Mg6Y6PdPtAg2Al2 (P-6)

This crystal was built from Mg3Y3PtCuAl (P-6) by replacing Cu by Ag, then replacing 50% of the Pt by Pd in an ordered pattern.

VASP relaxed the cell in r2SCAN, with PBE PAW potentials (Mg, Al, Y_sv, Pd, Ag, Pt), a 450 eV cutoff, Gaussian smearing of 0.1 eV. That geometry also served for the hybrid HSE06 (VASP). A copy was also relaxed with PBEsol (VASP) and the machine-learned potential SevenNet-0.

Computing times, on virtual CPUs of a shared Intel Xeon server
Method | k-points | One run
r2SCAN (VASP) | 4×4×4 | 2.5 min on 12 CPUs
PBEsol (VASP) | 4×4×4 | 2.9 min on 8 CPUs
LAK (VASP) | 4×4×4 | 19 min on 2 CPUs
HSE06 (VASP) | 4×4×4 | 23 min on 16 CPUs
HSEsol (VASP) | 4×4×4 | 23 min on 16 CPUs
SevenNet-0 | n/a | under 1 s on 1 CPU
One run is the wall time to compute the 18-atom cell from scratch, at fixed geometry with those k-points, plus any analysis of its bands, orbitals and charges, which differs between methods. HSE06 (VASP) takes its exact exchange from every second k-point along each axis. HSEsol (VASP) takes its exact exchange from every second k-point along each axis.

HSE06 tends to make a metal's bands too wide and its moments too large, so a GGA is often nearer to measurement. The density of states is a broadened average over interpolated bands, and can be 20% or more from the value at the Fermi level itself.

Property | Method and value
Formation energy (eV/atom) | r2SCAN gives −0.519, PBEsol gives −0.479, SevenNet-0 gives −0.496
Volume per atom (Å³) | r2SCAN gives 22.91, PBEsol gives 22.31, SevenNet-0 gives 22.97
Bulk modulus (GPa) | SevenNet-0 gives 52
Density of states within 0.4 eV of E_F (states/eV per atom) | r2SCAN gives 0.67, HSE06 gives 0.50, PBEsol gives 0.71

It has no band gap in r2SCAN. It has none in HSE06 or HSEsol either.

At 0 K, SevenNet-0 finds it unstable, with imaginary vibration at the zone centre (down to 60i cm⁻¹).

Hexagonal, P-6 (No. 174), with a = 7.888 Å, c = 7.652 Å
Mg 3k (0.6579, 0.0761, 1/2), 3j (0.6600, 0.0751, 0)
Al 1d (1/3, 2/3, 1/2), 1c (1/3, 2/3, 0)
Ag 2i (2/3, 1/3, 0.248)
Y 6l (0.0654, 0.3087, 0.248)
Pd 1b (0, 0, 1/2)
Pt 1a (0, 0, 0)